Relaxed structures: Ir7Rh

One point defect at a time was put into Ir7Rh: Rh vacancy; Ir vacancy (next to 12 Ir). The perfect cell has 32 atoms. Its lattice was held, and the atoms relaxed.

Ir7Rh (Fm-3m), relaxed in PBEsol:
{"group": "Fm-3m", "cell": {"a": 7.649}, "sites": [["Ir", "4b", 0, 0, 0.5], ["Ir", "24d", 0, 0.25, 0.25], ["Rh", "4a", 0, 0, 0]]}

Ir7Rh (Fm-3m), relaxed in r2SCAN+SOC:
{"group": "Fm-3m", "cell": {"a": 7.682}, "sites": [["Ir", "4b", 0, 0, 0.5], ["Ir", "24d", 0, 0.25, 0.25], ["Rh", "4a", 0, 0, 0]]}

A neutral Rh vacancy in Ir7Rh (Fm-3m), 32-atom cell, relaxed in r2SCAN:
{"group": "Pm-3m", "cell": {"a": 7.678}, "sites": [["Ir", "1b", 0.5, 0.5, 0.5], ["Ir", "3d", 0, 0, 0.5], ["Ir", "12i", 0, 0.2483, 0.2483], ["Ir", "12j", 0.25, 0.25, 0.5], ["Rh", "3c", 0, 0.5, 0.5]]}

A neutral Rh vacancy in Ir7Rh (Fm-3m), 32-atom cell, relaxed in PBEsol:
{"group": "Pm-3m", "cell": {"a": 7.649}, "sites": [["Ir", "1b", 0.5, 0.5, 0.5], ["Ir", "3d", 0, 0, 0.5], ["Ir", "12i", 0, 0.2483, 0.2483], ["Ir", "12j", 0.25, 0.25, 0.5], ["Rh", "3c", 0, 0.5, 0.5]]}

A neutral Rh vacancy in Ir7Rh (Fm-3m), 32-atom cell, relaxed in r2SCAN+SOC:
{"group": "Pm-3m", "cell": {"a": 7.682}, "sites": [["Ir", "1b", 0.5, 0.5, 0.5], ["Ir", "3d", 0, 0, 0.5], ["Ir", "12i", 0, 0.2481, 0.2481], ["Ir", "12j", 0.25, 0.25, 0.5], ["Rh", "3c", 0, 0.5, 0.5]]}

A neutral Ir vacancy (next to 12 Ir) in Ir7Rh (Fm-3m), 32-atom cell, relaxed in r2SCAN:
{"group": "Pm-3m", "cell": {"a": 7.678}, "sites": [["Ir", "3d", 0, 0, 0.5], ["Ir", "12i", 0, 0.2501, 0.2501], ["Ir", "12j", 0.2511, 0.2511, 0.5], ["Rh", "1a", 0, 0, 0], ["Rh", "3c", 0, 0.5, 0.5]]}

A neutral Ir vacancy (next to 12 Ir) in Ir7Rh (Fm-3m), 32-atom cell, relaxed in PBEsol:
{"group": "Pm-3m", "cell": {"a": 7.649}, "sites": [["Ir", "3d", 0, 0, 0.5], ["Ir", "12i", 0, 0.2501, 0.2501], ["Ir", "12j", 0.2511, 0.2511, 0.5], ["Rh", "1a", 0, 0, 0], ["Rh", "3c", 0, 0.5, 0.5]]}

A neutral Ir vacancy (next to 12 Ir) in Ir7Rh (Fm-3m), 32-atom cell, relaxed in r2SCAN+SOC:
{"group": "Pm-3m", "cell": {"a": 7.682}, "sites": [["Ir", "3d", 0, 0, 0.5], ["Ir", "12i", 0, 0.2501, 0.2501], ["Ir", "12j", 0.2512, 0.2512, 0.5], ["Rh", "1a", 0, 0, 0], ["Rh", "3c", 0, 0.5, 0.5]]}
